Relaxed structures: In4Ga4Al4Sb11As

A second As atom was put on Sb sites at different distances from the first, in As-doped InGaAlSb3. All runs used one cell of 24 atoms, in which the atoms and the lattice relaxed.

In4Ga4Al4Sb11As (P3m1), relaxed in PBEsol (VASP):
{"group": "P3m1", "cell": {"a": 8.824, "c": 10.783}, "sites": [["Al", "1a", 0, 0, 0.98], ["Al", "3d", 0.5002, 0.0005, 0.9954], ["As", "1a", 0, 0, 0.749], ["Ga", "1b", "1/3", "2/3", 0.6726], ["Ga", "3d", 0.3193, 0.1597, 0.6776], ["In", "1c", "2/3", "1/3", 0.3398], ["In", "3d", 0.1658, 0.3316, 0.3289], ["Sb", "1b", "1/3", "2/3", 0.4265], ["Sb", "1c", "2/3", "1/3", 0.0774], ["Sb", "3d", 0.165, 0.3299, 0.0686], ["Sb", "3d", 0.3293, 0.1646, 0.4326], ["Sb", "3d", 0.5002, 0.0004, 0.7485]]}

In2Ga2Al2Sb5As (Cm), close pair, relaxed in PBEsol (VASP):
{"group": "Cm", "cell": {"a": 15.187, "b": 8.782, "c": 10.71, "beta": 90.01}, "sites": [["Al", "2a", 0.0002, 0.5, 0.9989], ["Al", "2a", 0.4985, 0.5, 0.0221], ["Al", "4b", 0.2504, 0.2523, 0.0062], ["As", "2a", 0.3361, 0.5, 0.5683], ["As", "2a", 0.4981, 0.5, 0.2545], ["Ga", "2a", 0.3331, 0, 0.3271], ["Ga", "2a", 0.3397, 0.5, 0.3366], ["Ga", "4b", 0.0797, 0.239, 0.3226], ["In", "2a", 0.1655, 0, 0.6734], ["In", "2a", 0.1738, 0.5, 0.6545], ["In", "4b", 0.4139, 0.2606, 0.6652], ["Sb", "2a", 0.0003, 0.5, 0.2481], ["Sb", "2a", 0.1649, 0, 0.9358], ["Sb", "2a", 0.1679, 0.5, 0.9187], ["Sb", "2a", 0.3334, 0, 0.5738], ["Sb", "4b", 0.0827, 0.2476, 0.568], ["Sb", "4b", 0.2505, 0.2525, 0.2544], ["Sb", "4b", 0.4171, 0.2544, 0.9277]]}

In2Ga2Al2Sb5As (P3m1), far pair, relaxed in PBEsol (VASP):
{"group": "P3m1", "cell": {"a": 8.776, "c": 10.714}, "sites": [["Al", "1a", 0, 0, 0.9853], ["Al", "3d", 0.002, 0.501, 0.9937], ["As", "1a", 0, 0, 0.7521], ["As", "1b", "1/3", "2/3", 0.4252], ["Ga", "1b", "1/3", "2/3", 0.6576], ["Ga", "3d", 0.3199, 0.1599, 0.6778], ["In", "1c", "2/3", "1/3", 0.3382], ["In", "3d", 0.1724, 0.3448, 0.3345], ["Sb", "1c", "2/3", "1/3", 0.0736], ["Sb", "3d", 0.0031, 0.5015, 0.7455], ["Sb", "3d", 0.166, 0.332, 0.0723], ["Sb", "3d", 0.3287, 0.1644, 0.4323]]}
